Relaxed structures: HfZr2TiSi4

The amount of Nb in HfZr2TiSi4 was varied, by putting it in place of one Zr atom (site 4 of 4) in cells of 32 and 16 atoms. In each cell the atoms and the lattice relaxed.

HfZr2TiSi4 (Pm), relaxed in r2SCAN (VASP):
{"group": "Pm", "cell": {"a": 6.861, "b": 3.747, "c": 10.441, "beta": 90.1}, "sites": [["Hf", "1a", 0.6728, 0, 0.6835], ["Hf", "1b", 0.8208, 0.5, 0.4377], ["Si", "1a", 0.0424, 0, 0.8132], ["Si", "1a", 0.0557, 0, 0.3264], ["Si", "1a", 0.5289, 0, 0.429], ["Si", "1a", 0.5443, 0, 0.9314], ["Si", "1b", 0.4443, 0.5, 0.5648], ["Si", "1b", 0.4577, 0.5, 0.0732], ["Si", "1b", 0.9625, 0.5, 0.6745], ["Si", "1b", 0.9645, 0.5, 0.187], ["Ti", "1a", 0.1751, 0, 0.5623], ["Ti", "1b", 0.3232, 0.5, 0.3146], ["Zr", "1a", 0.1767, 0, 0.064], ["Zr", "1a", 0.6777, 0, 0.1909], ["Zr", "1b", 0.3257, 0.5, 0.8107], ["Zr", "1b", 0.8279, 0.5, 0.9369]]}

HfZr2TiSi4 (Pm), relaxed in PBE (GPAW):
{"group": "Pm", "cell": {"a": 6.881, "b": 3.763, "c": 10.468, "beta": 90.09}, "sites": [["Hf", "1a", 0.6728, 0, 0.6835], ["Hf", "1b", 0.8205, 0.5, 0.4372], ["Si", "1a", 0.0432, 0, 0.8148], ["Si", "1a", 0.0563, 0, 0.3265], ["Si", "1a", 0.5283, 0, 0.4279], ["Si", "1a", 0.5445, 0, 0.9311], ["Si", "1b", 0.4431, 0.5, 0.5656], ["Si", "1b", 0.4575, 0.5, 0.0741], ["Si", "1b", 0.9633, 0.5, 0.6746], ["Si", "1b", 0.9639, 0.5, 0.1854], ["Ti", "1a", 0.1749, 0, 0.5625], ["Ti", "1b", 0.323, 0.5, 0.3141], ["Zr", "1a", 0.1772, 0, 0.0642], ["Zr", "1a", 0.6782, 0, 0.1903], ["Zr", "1b", 0.3256, 0.5, 0.8114], ["Zr", "1b", 0.8277, 0.5, 0.9368]]}

Nb substituting for Zr (site 4 of 4) in HfZr2TiSi4 (Pm), 12.5% Nb, relaxed in r2SCAN (VASP):
32
Lattice="0 -7.4832 0 6.8251 -3.7416 0.0033 0.0049 3.7416 10.407" pbc="T T T"
Zr 1.21 -7.479 0.658
Zr 1.21 -3.746 0.658
Si 3.137 -5.612 0.757
Si 3.144 -1.871 0.754
Si 6.568 -9.354 1.911
Zr 4.636 -7.482 1.981
Si 6.594 -5.612 1.955
Zr 4.636 -3.742 1.981
Ti 2.211 -5.612 3.26
Ti 2.212 -1.871 3.27
Si 0.386 -3.746 3.39
Si 0.386 0.004 3.39
Si 3.609 -7.481 4.466
Si 3.609 -3.744 4.466
Hf 5.605 -5.612 4.562
Hf 5.601 -1.871 4.553
Si 3.018 -5.612 5.88
Ti 1.182 -3.737 5.865
Si 3.031 -1.871 5.878
Ti 1.182 -0.005 5.865
Si 6.56 -5.612 7.043
Si 6.556 -1.871 7.033
Hf 4.592 -3.75 7.117
Hf 4.592 0.009 7.117
Zr 2.216 -5.612 8.449
Si 0.274 -3.724 8.478
Zr 2.233 -1.871 8.451
Si 0.274 -0.017 8.478
Nb 5.65 -5.612 9.745
Si 3.754 -3.762 9.695
Si 3.754 0.021 9.695
Zr 5.661 -1.871 9.763

Nb substituting for Zr (site 4 of 4) in HfZr2TiSi4 (Pm), 12.5% Nb, relaxed in PBE (GPAW):
32
Lattice="0 -7.516 0 6.8468 -3.758 0.0031 0.0046 3.758 10.4383" pbc="T T T"
Zr 1.217 -7.512 0.663
Zr 1.217 -3.762 0.663
Si 3.145 -5.637 0.769
Si 3.15 -1.879 0.767
Si 6.585 -9.395 1.899
Si 6.611 -5.637 1.945
Zr 4.654 -7.515 1.982
Zr 4.654 -3.759 1.982
Ti 2.217 -5.637 3.266
Ti 2.218 -1.879 3.275
Si 0.392 -3.762 3.402
Si 0.392 0.004 3.402
Si 3.617 -7.513 4.468
Si 3.617 -3.761 4.468
Hf 5.621 -5.637 4.571
Hf 5.617 -1.879 4.561
Si 3.019 -5.637 5.905
Ti 1.185 -3.753 5.885
Si 3.032 -1.879 5.903
Ti 1.185 -0.005 5.885
Si 6.587 -5.637 7.063
Hf 4.606 -3.766 7.138
Si 6.583 -1.879 7.053
Hf 4.606 0.008 7.138
Zr 2.222 -5.637 8.481
Si 0.281 -3.741 8.52
Zr 2.239 -1.879 8.483
Si 0.281 -0.017 8.52
Si 3.765 -3.778 9.721
Si 3.765 0.021 9.721
Nb 5.667 -5.637 9.775
Zr 5.677 -1.879 9.792

Nb substituting for Zr (site 4 of 4) in HfZr2TiSi4 (Pm), 25% Nb, relaxed in r2SCAN (VASP):
16
Lattice="0 -3.7362 0 -6.788 0 -0.0124 -0.0187 0 -10.3773" pbc="T T T"
Zr -5.595 0 -9.738
Si -3.662 -1.868 -9.644
Si -0.257 -1.868 -8.469
Zr -2.181 0 -8.415
Ti -4.601 -1.868 -7.142
Si -6.416 0 -7.014
Si -3.218 0 -5.932
Hf -1.229 -1.868 -5.838
Si -3.804 -1.868 -4.523
Ti -5.639 0 -4.524
Si -0.288 -1.868 -3.346
Hf -2.235 0 -3.288
Zr -4.585 -1.868 -1.949
Si -6.545 0 -1.921
Nb -1.17 -1.868 -0.656
Si -3.031 0 -0.718

Nb substituting for Zr (site 4 of 4) in HfZr2TiSi4 (Pm), 25% Nb, relaxed in PBE (GPAW):
16
Lattice="0 -3.7524 0 -6.8124 0 -0.0116 -0.0175 0 -10.4116" pbc="T T T"
Zr -5.61 0 -9.767
Si -3.678 -1.876 -9.665
Si -0.262 -1.876 -8.514
Zr -2.187 0 -8.447
Ti -4.617 -1.876 -7.17
Si -6.434 0 -7.034
Si -3.232 0 -5.963
Hf -1.234 -1.876 -5.862
Si -3.825 -1.876 -4.53
Ti -5.659 0 -4.538
Si -0.282 -1.876 -3.359
Hf -2.244 0 -3.299
Zr -4.601 -1.876 -1.949
Si -6.56 0 -1.912
Nb -1.173 -1.876 -0.657
Si -3.042 0 -0.722
